Relaxed structures: RuNi2Cu

Films of RuNi2Cu with (110) faces were cut to different thicknesses. Each has the bulk's composition, and bare surfaces. The in-plane lattice was held at the bulk's, and all atoms relaxed.

RuNi2Cu (P4/mmm), relaxed in PBEsol (Quantum ESPRESSO):
{"group": "P4/mmm", "cell": {"a": 2.566, "c": 6.909}, "sites": [["Cu", "1d", 0.5, 0.5, 0.5], ["Ni", "2g", 0, 0, 0.2541], ["Ru", "1c", 0.5, 0.5, 0]]}

RuNi2Cu (P4/mmm), relaxed in LDA (SIESTA):
{"group": "P4/mmm", "cell": {"a": 2.551, "c": 6.794}, "sites": [["Cu", "1d", 0.5, 0.5, 0.5], ["Ni", "2g", 0, 0, 0.2561], ["Ru", "1c", 0.5, 0.5, 0]]}

The (110) surface of RuNi2Cu (P4/mmm), 3.6 Å film, relaxed in r2SCAN (VASP):
8
Lattice="6.9201 0 0 0 3.6508 0 0 0 14.8134" pbc="T T F"
Cu 3.46 0 6.471
Ru 0 0 6.648
Ni 1.819 1.825 6.574
Ni 5.101 1.825 6.574
Ni 1.819 0 8.239
Ni 5.101 0 8.239
Ru 0 1.825 8.165
Cu 3.46 1.825 8.343

The (110) surface of RuNi2Cu (P4/mmm), 3.6 Å film, relaxed in PBEsol (Quantum ESPRESSO):
8
Lattice="6.9095 0 0 0 3.6284 0 0 0 14.8134" pbc="T T F"
Cu 3.455 0 6.481
Ru 0 0 6.646
Ni 1.805 1.814 6.573
Ni 5.105 1.814 6.573
Ni 1.805 0 8.24
Ni 5.105 0 8.24
Ru 0 1.814 8.167
Cu 3.455 1.814 8.333

The (110) surface of RuNi2Cu (P4/mmm), 3.6 Å film, relaxed in LDA (SIESTA):
8
Lattice="6.7933 0 0 0 3.6083 0 0 0 14.8134" pbc="T T F"
Cu 3.397 0 6.479
Ru 0 0 6.633
Ni 1.783 1.804 6.585
Ni 5.01 1.804 6.585
Ni 1.783 0 8.229
Ni 5.01 0 8.229
Ru 0 1.804 8.18
Cu 3.397 1.804 8.335

The (110) surface of RuNi2Cu (P4/mmm), 5.4 Å film, relaxed in r2SCAN (VASP):
12
Lattice="6.9201 0 0 0 3.6508 0 0 0 16.6268" pbc="T T F"
Ru 0 0 6.542
Cu 3.46 0 6.523
Ni 1.754 1.825 6.569
Ni 5.166 1.825 6.569
Ni 1.763 0 8.313
Ni 5.157 0 8.313
Ru 0 1.825 8.313
Cu 3.46 1.825 8.313
Ru 0 0 10.084
Cu 3.46 0 10.104
Ni 1.754 1.825 10.058
Ni 5.166 1.825 10.058

The (110) surface of RuNi2Cu (P4/mmm), 5.4 Å film, relaxed in PBEsol (Quantum ESPRESSO):
12
Lattice="6.9095 0 0 0 3.6284 0 0 0 16.6268" pbc="T T F"
Cu 3.455 0 6.522
Ru 0 0 6.556
Ni 1.75 1.814 6.576
Ni 5.16 1.814 6.576
Ni 1.761 0 8.313
Ni 5.148 0 8.313
Ru 0 1.814 8.313
Cu 3.455 1.814 8.313
Ru 0 0 10.071
Cu 3.455 0 10.104
Ni 1.75 1.814 10.051
Ni 5.16 1.814 10.051

The (110) surface of RuNi2Cu (P4/mmm), 5.4 Å film, relaxed in LDA (SIESTA):
12
Lattice="6.7933 0 0 0 3.6083 0 0 0 16.6268" pbc="T T F"
Cu 3.397 0 6.534
Ru 0 0 6.552
Ni 1.733 1.804 6.594
Ni 5.06 1.804 6.594
Ni 1.738 0 8.313
Ni 5.055 0 8.313
Ru 0 1.804 8.313
Cu 3.397 1.804 8.313
Ni 1.733 1.804 10.032
Ni 5.06 1.804 10.032
Ru 0 0 10.075
Cu 3.397 0 10.093

The (110) surface of RuNi2Cu (P4/mmm), 7.3 Å film, relaxed in r2SCAN (VASP):
16
Lattice="6.9201 0 0 0 3.6508 0 0 0 18.4402" pbc="T T F"
Cu 3.46 0 6.544
Ru 0 0 6.551
Ni 1.803 1.825 6.55
Ni 5.118 1.825 6.55
Ru 0 1.825 8.168
Ni 1.742 0 8.328
Ni 5.178 0 8.328
Cu 3.46 1.825 8.332
Cu 3.46 0 10.108
Ni 1.742 1.825 10.112
Ni 5.178 1.825 10.112
Ru 0 0 10.272
Ni 1.803 0 11.89
Ni 5.118 0 11.89
Ru 0 1.825 11.889
Cu 3.46 1.825 11.897

The (110) surface of RuNi2Cu (P4/mmm), 7.3 Å film, relaxed in PBEsol (Quantum ESPRESSO):
16
Lattice="6.9095 0 0 0 3.6284 0 0 0 18.4402" pbc="T T F"
Cu 3.455 0 6.546
Ru 0 0 6.571
Ni 1.787 1.814 6.565
Ni 5.123 1.814 6.565
Ru 0 1.814 8.2
Ni 1.741 0 8.33
Ni 5.168 0 8.33
Cu 3.455 1.814 8.329
Cu 3.455 0 10.111
Ni 1.741 1.814 10.11
Ni 5.168 1.814 10.11
Ru 0 0 10.24
Ni 1.787 0 11.875
Ni 5.123 0 11.875
Ru 0 1.814 11.869
Cu 3.455 1.814 11.894

The (110) surface of RuNi2Cu (P4/mmm), 7.3 Å film, relaxed in LDA (SIESTA):
16
Lattice="6.7933 0 0 0 3.6083 0 0 0 18.4402" pbc="T T F"
Ru 0 0 6.569
Cu 3.397 0 6.565
Ni 1.767 1.804 6.594
Ni 5.027 1.804 6.594
Ru 0 1.804 8.223
Ni 1.722 0 8.334
Ni 5.072 0 8.334
Cu 3.397 1.804 8.34
Cu 3.397 0 10.1
Ni 1.722 1.804 10.107
Ni 5.072 1.804 10.107
Ru 0 0 10.217
Ni 1.767 0 11.847
Ni 5.027 0 11.847
Ru 0 1.804 11.871
Cu 3.397 1.804 11.875
